Computed properties of HfTi2Sb (Cmcm)

The starting structure is a calculated one from the Alexandria database (agm005779856).

We optimised the atoms and lattice with plane-wave r2SCAN in our DFT code, keeping the symmetry. We then ran the hybrid HSE06 (our DFT code) on the result. For comparison we relaxed it with PBEsol (our DFT code) and the machine-learned potential PET-MAD-S 1.6.

Computing times, on virtual CPUs of a shared AMD EPYC server
Method | k-points | One run
r2SCAN (our DFT code) | 10×10×10 | 91 s on 2 CPUs
r2SCAN (VASP) | 10×10×10 | not given
PBEsol (our DFT code) | 10×10×10 | 1.7 min on 1 CPU
MS-PBEl (VASP) | 10×10×10 | not given
r2SCAN+SOC (our DFT code) | 10×10×10 | 1.7 min on 8 CPUs
HSE06 (our DFT code) | 10×10×10 | 2.4 min on 16 CPUs
PET-MAD-S 1.6 | n/a | under 1 s on 1 CPU
One run is the wall time to compute the 8-atom cell from scratch, at fixed geometry with those k-points, plus any analysis of its bands, orbitals and charges, which differs between methods.

HSE06 tends to make a metal's bands too wide and its moments too large, so a GGA is often nearer to measurement. The density of states is a broadened average over interpolated bands, and can be 20% or more from the value at the Fermi level itself.

Property | Method and value
Formation energy (eV/atom) | r2SCAN gives −0.460, PBEsol gives −0.446, PET-MAD-S 1.6 gives −0.447
Volume per atom (Å³) | r2SCAN gives 19.49, PBEsol gives 18.97, PET-MAD-S 1.6 gives 19.54
Bulk modulus (GPa) | PBEsol gives 126, PET-MAD-S 1.6 gives 107
Density of states at E_F (states/eV per atom) | r2SCAN gives 0.73, HSE06 gives 0.58, PBEsol gives 0.75
Shear modulus (GPa) | PBEsol gives 44, PET-MAD-S 1.6 gives 37
Debye temperature from elasticity (K) | PBEsol gives 284, PET-MAD-S 1.6 gives 260
Highest phonon at Γ (cm⁻¹) | PBEsol gives 292, PET-MAD-S 1.6 gives 276

It has no band gap in r2SCAN, and the states at the Fermi level are mainly Ti d. It has none in HSE06 either.

At 0 K, PBEsol finds no imaginary vibration at the zone centre.

{"space_group": "Cmcm (No. 63)", "abc_angstrom": [3.937, 20.102, 3.941], "angles": [90, 90, 90], "sites": [["Ti", "4c", 0, 0.4479, 0.25], ["Ti", "4c", 0, 0.0519, 0.25], ["Sb", "4c", 0, 0.656, 0.25], ["Hf", "4c", 0, 0.1988, 0.75]]}